Relaxed structures: CdGa2Se3Te

In CdGa2Se3Te, a fraction x of the Ga atoms was replaced by Al. Every composition used one cell of 7 atoms with 2 of these sites, and the atoms and the lattice relaxed.

CdGa2Se3Te (P1), relaxed in PBEsol (our DFT code):
7
Lattice="5.7907 0.0061 -0.0064 -0.1436 5.8822 -0.0087 -2.7787 -2.8193 5.5213" pbc="T T T"
Ga 2.916 2.865 -0.003
Se 4.365 1.625 1.505
Te 1.358 4.194 1.618
Ga 3.012 0.089 2.815
Se -1.193 -1.328 4.015
Se 1.386 1.466 3.998
Cd 2.869 3.067 5.495

CdGa2Se3Te (P1), relaxed in BEEF-vdW (VASP):
7
Lattice="5.9674 0.0092 -0.0009 -0.145 6.0692 -0.0032 -2.8597 -2.905 5.6488" pbc="T T T"
Ga 3.002 2.962 0
Se 4.458 1.658 1.526
Te 1.439 4.348 1.654
Ga 3.104 0.095 2.886
Se -1.241 -1.325 4.125
Se 1.454 1.484 4.113
Cd -2.995 3.155 5.636

CdAlGaSe3Te (P1), relaxed in r2SCAN (our DFT code):
7
Lattice="5.8913 0.0078 -0.0075 -0.1444 5.9781 -0.002 -2.8288 -2.8599 5.5435" pbc="T T T"
Se 4.371 1.624 1.473
Te 1.447 4.302 1.589
Ga 3.06 0.094 2.828
Se -1.25 -1.284 4.076
Se 1.449 1.436 4.063
Al 0.146 0.042 5.524
Cd 2.918 3.126 5.532

CdAlGaSe3Te (P1), relaxed in BEEF-vdW (VASP):
7
Lattice="5.9648 0.0084 -0.004 -0.1457 6.0578 -0.0005 -2.861 -2.8966 5.6363" pbc="T T T"
Cd -0.136 6.051 0.004
Se 4.429 1.668 1.501
Te 1.459 4.336 1.63
Ga 3.096 0.096 2.875
Se -1.241 -1.302 4.138
Se 1.448 1.465 4.129
Al 0.149 0.047 5.618

CdAl2Se3Te (P1), relaxed in PBEsol (our DFT code):
7
Lattice="5.8162 0.0066 -0.006 -0.1437 5.8932 -0.0058 -2.7908 -2.8221 5.5003" pbc="T T T"
Cd -0.141 5.891 -0.006
Se 4.348 1.618 1.489
Te 1.391 4.217 1.603
Al 3.029 0.098 2.816
Se -1.216 -1.304 4.008
Se 1.412 1.446 3.996
Al 0.143 0.039 5.482

CdAl2Se3Te (P1), relaxed in BEEF-vdW (VASP):
7
Lattice="5.9731 0.011 -0.0017 -0.1433 6.0684 0.002 -2.864 -2.9007 5.5824" pbc="T T T"
Cd -0.13 6.056 0.006
Se 4.411 1.648 1.496
Te 1.484 4.363 1.629
Al 3.11 0.11 2.863
Se -1.264 -1.278 4.085
Se 1.473 1.447 4.077
Al 0.147 0.051 5.566
